Relaxed structures: TiCu

In TiCu, every Ti atom was replaced by Al, Mo or W. Each began in the structure of TiCu, and the atoms and the lattice relaxed within its symmetry.

AlCu (P4/nmm), unstable to distortion according to a learned potential, relaxed in PBEsol (VASP):
{"group": "P4/nmm", "origin": 2, "cell": {"a": 3.206, "c": 5.184}, "sites": [["Al", "2c", 0.25, 0.25, 0.3518], ["Cu", "2c", 0.25, 0.25, 0.8679]]}

AlCu (P4/nmm), unstable to distortion according to a learned potential, relaxed in PBE (ABINIT):
{"group": "P4/nmm", "origin": 2, "cell": {"a": 3.249, "c": 5.223}, "sites": [["Al", "2c", 0.25, 0.25, 0.3527], ["Cu", "2c", 0.25, 0.25, 0.8658]]}

AlCu (P4/nmm), unstable to distortion according to a learned potential, relaxed in LDA (SIESTA):
{"group": "P4/nmm", "origin": 2, "cell": {"a": 3.149, "c": 5.135}, "sites": [["Al", "2c", 0.25, 0.25, 0.3515], ["Cu", "2c", 0.25, 0.25, 0.8702]]}

MoCu (P4/nmm), unstable to distortion according to a learned potential, relaxed in PBE (ABINIT):
{"group": "P4/nmm", "origin": 2, "cell": {"a": 3.193, "c": 5.565}, "sites": [["Cu", "2c", 0.25, 0.25, 0.8961], ["Mo", "2c", 0.25, 0.25, 0.3794]]}

AlCu (P4/nmm), held on the lattice of TiCu, relaxed in PBEsol (VASP):
{"group": "P4/nmm", "origin": 2, "cell": {"a": 3.077, "c": 5.843}, "sites": [["Al", "2c", 0.25, 0.25, 0.3453], ["Cu", "2c", 0.25, 0.25, 0.8835]]}

AlCu (P4/nmm), held on the lattice of TiCu, relaxed in PBE (ABINIT):
{"group": "P4/nmm", "origin": 2, "cell": {"a": 3.124, "c": 5.925}, "sites": [["Al", "2c", 0.25, 0.25, 0.3466], ["Cu", "2c", 0.25, 0.25, 0.8808]]}

AlCu (P4/nmm), held on the lattice of TiCu, relaxed in LDA (SIESTA):
{"group": "P4/nmm", "origin": 2, "cell": {"a": 3.026, "c": 5.785}, "sites": [["Al", "2c", 0.25, 0.25, 0.3443], ["Cu", "2c", 0.25, 0.25, 0.885]]}
